Relaxed structures: GeSiO4

A uniaxial stress strained GeSiO4 along [100]. Positive strain is tensile. Indices refer to the conventional cell of the ordered crystal (P21/c). On the tetragonal axes of the simpler crystal in which Si and Ge aren't told apart, [100] is of the type <101>. The atoms and the rest of the lattice relaxed, so that the only stress is the imposed one.

GeSiO4 (P21/c), relaxed in PBE (ABINIT):
{"group": "P2_1/c", "cell": {"a": 5.157, "b": 4.356, "c": 5.156, "beta": 114.33}, "sites": [["Ge", "2a", 0, 0, 0], ["O", "4e", 0.1638, 0.6815, 0.8599], ["O", "4e", 0.3578, 0.2015, 0.1659], ["Si", "2d", 0.5, 0, 0.5]]}

GeSiO4 (P21/c), -1% uniaxial strain along [100], relaxed in PBE (ABINIT):
{"group": "P2_1/c", "cell": {"a": 5.105, "b": 4.374, "c": 5.142, "beta": 113.89}, "sites": [["Ge", "2a", 0, 0, 0], ["O", "4e", 0.162, 0.6789, 0.8612], ["O", "4e", 0.3593, 0.1995, 0.1649], ["Si", "2d", 0.5, 0, 0.5]]}

GeSiO4 (P21/c), -0.5% uniaxial strain along [100], relaxed in PBE (ABINIT):
{"group": "P2_1/c", "cell": {"a": 5.131, "b": 4.365, "c": 5.149, "beta": 114.11}, "sites": [["Ge", "2a", 0, 0, 0], ["O", "4e", 0.163, 0.6804, 0.8605], ["O", "4e", 0.3584, 0.2007, 0.1655], ["Si", "2d", 0.5, 0, 0.5]]}

GeSiO4 (P21/c), +0.5% uniaxial strain along [100], relaxed in PBE (ABINIT):
{"group": "P2_1/c", "cell": {"a": 5.183, "b": 4.347, "c": 5.162, "beta": 114.55}, "sites": [["Ge", "2a", 0, 0, 0], ["O", "4e", 0.1647, 0.6827, 0.8593], ["O", "4e", 0.3571, 0.2024, 0.1664], ["Si", "2d", 0.5, 0, 0.5]]}

GeSiO4 (P21/c), +1% uniaxial strain along [100], relaxed in PBE (ABINIT):
{"group": "P2_1/c", "cell": {"a": 5.208, "b": 4.338, "c": 5.169, "beta": 114.77}, "sites": [["Ge", "2a", 0, 0, 0], ["O", "4e", 0.1655, 0.6839, 0.8587], ["O", "4e", 0.3564, 0.2032, 0.1668], ["Si", "2d", 0.5, 0, 0.5]]}

GeSiO4 (P21/c), +1% uniaxial strain along [100], other dimensions held, relaxed in PBE (ABINIT):
{"group": "P2_1/c", "cell": {"a": 5.208, "b": 4.356, "c": 5.165, "beta": 114.54}, "sites": [["Ge", "2a", 0, 0, 0], ["O", "4e", 0.1651, 0.6827, 0.8592], ["O", "4e", 0.3569, 0.2021, 0.1664], ["Si", "2d", 0.5, 0, 0.5]]}
